Relaxed structures: TiVO4

Biaxial strain was applied to TiVO4 in the (001) plane. Positive strain is tensile. Indices refer to the conventional cell of the ordered crystal (Cmmm). On the tetragonal axes of the simpler crystal in which Ti and V aren't told apart, (001) is of the type {001}. The atoms and the rest of the lattice relaxed, so that the only stress is the imposed one.

TiVO4 (Cmmm), +1% biaxial strain in the (001) plane, spin-polarized, relaxed in PBE (VASP):
{"group": "Cmmm", "cell": {"a": 6.583, "b": 6.644, "c": 2.889}, "sites": [["O", "4g", 0.1978, 0, 0], ["O", "4j", 0, 0.3081, 0.5], ["Ti", "2d", 0, 0, 0.5], ["V", "2b", 0, 0.5, 0]]}

TiVO4 (Cmmm), +2% biaxial strain in the (001) plane, spin-polarized, relaxed in PBE (VASP):
{"group": "Cmmm", "cell": {"a": 6.648, "b": 6.709, "c": 2.875}, "sites": [["O", "4g", 0.1969, 0, 0], ["O", "4j", 0, 0.3091, 0.5], ["Ti", "2d", 0, 0, 0.5], ["V", "2b", 0, 0.5, 0]]}

TiVO4 (Cmmm), +3% biaxial strain in the (001) plane, spin-polarized, relaxed in PBE (VASP):
{"group": "Cmmm", "cell": {"a": 6.714, "b": 6.775, "c": 2.862}, "sites": [["O", "4g", 0.1958, 0, 0], ["O", "4j", 0, 0.3102, 0.5], ["Ti", "2d", 0, 0, 0.5], ["V", "2b", 0, 0.5, 0]]}

TiVO4 (Cmmm), +3% biaxial strain in the (001) plane, other dimensions held, spin-polarized, relaxed in PBE (VASP):
{"group": "Cmmm", "cell": {"a": 6.714, "b": 6.775, "c": 2.906}, "sites": [["O", "4g", 0.1947, 0, 0], ["O", "4j", 0, 0.3113, 0.5], ["Ti", "2d", 0, 0, 0.5], ["V", "2b", 0, 0.5, 0]]}
